Relaxed structures: BaSrGe2O6

One point defect at a time was put into BaSrGe2O6: Ge-on-Sr antisite; Ge vacancy; Sr-on-Ba antisite. The perfect cell has 40 atoms. Its lattice was held, and the atoms relaxed.

BaSrGe2O6 (P4/mmm), relaxed in PBEsol (VASP):
{"group": "P4/mmm", "cell": {"a": 3.869, "c": 7.726}, "sites": [["Ba", "1d", 0.5, 0.5, 0.5], ["Ge", "2g", 0, 0, 0.2446], ["O", "1a", 0, 0, 0], ["O", "1b", 0, 0, 0.5], ["O", "4i", 0, 0.5, 0.2397], ["Sr", "1c", 0.5, 0.5, 0]]}

A neutral Ge-on-Sr antisite in BaSrGe2O6 (P4/mmm), 40-atom cell, relaxed in PBEsol (VASP):
{"group": "I4mm", "cell": {"a": 7.738, "c": 15.452}, "sites": [["Ba", "2a", 0, 0, 0.003], ["Ba", "2a", 0, 0, 0.504], ["Ba", "4b", 0, 0.5, 0.0001], ["Ge", "2a", 0, 0, 0.2843], ["Ge", "8c", 0.2465, 0.2465, 0.1302], ["Ge", "8c", 0.2465, 0.2465, 0.8723], ["O", "8c", 0.2418, 0.2418, 0.7503], ["O", "8c", 0.249, 0.249, 0.4967], ["O", "8d", 0, 0.2379, 0.3643], ["O", "8d", 0, 0.2503, 0.6281], ["O", "8d", 0, 0.2537, 0.8706], ["O", "8d", 0, 0.257, 0.127], ["Sr", "2a", 0, 0, 0.7471], ["Sr", "4b", 0, 0.5, 0.2477]]}

A neutral Ge vacancy in BaSrGe2O6 (P4/mmm), 40-atom cell, relaxed in PBEsol (VASP):
{"group": "I4mm", "cell": {"a": 7.738, "c": 15.452}, "sites": [["Ba", "8c", 0.2407, 0.2407, 0.2536], ["Ge", "2a", 0, 0, 0.1161], ["Ge", "2a", 0, 0, 0.6294], ["Ge", "2a", 0, 0, 0.8776], ["Ge", "4b", 0, 0.5, 0.1239], ["Ge", "4b", 0, 0.5, 0.3796], ["O", "2a", 0, 0, 0.2312], ["O", "2a", 0, 0, 0.5134], ["O", "2a", 0, 0, 0.7495], ["O", "2a", 0, 0, 0.9996], ["O", "4b", 0, 0.5, 0.0041], ["O", "4b", 0, 0.5, 0.2452], ["O", "8d", 0, 0.2426, 0.8799], ["O", "8d", 0, 0.252, 0.6239], ["O", "8d", 0, 0.2528, 0.1153], ["O", "8d", 0, 0.273, 0.38], ["Sr", "8c", 0.2383, 0.2383, 0.4971]]}

A neutral Sr-on-Ba antisite in BaSrGe2O6 (P4/mmm), 40-atom cell, relaxed in PBEsol (VASP):
{"group": "I4/mmm", "cell": {"a": 7.738, "c": 15.452}, "sites": [["Ba", "2a", 0, 0, 0], ["Ba", "4c", 0, 0.5, 0], ["Ge", "16m", 0.2486, 0.2486, 0.3729], ["O", "8f", 0.25, 0.25, 0.25], ["O", "8h", 0.2446, 0.2446, 0.5], ["O", "16n", 0, 0.2461, 0.3714], ["O", "16n", 0, 0.251, 0.1294], ["Sr", "2b", 0, 0, 0.5], ["Sr", "4d", 0, 0.5, 0.25], ["Sr", "4e", 0, 0, 0.2498]]}
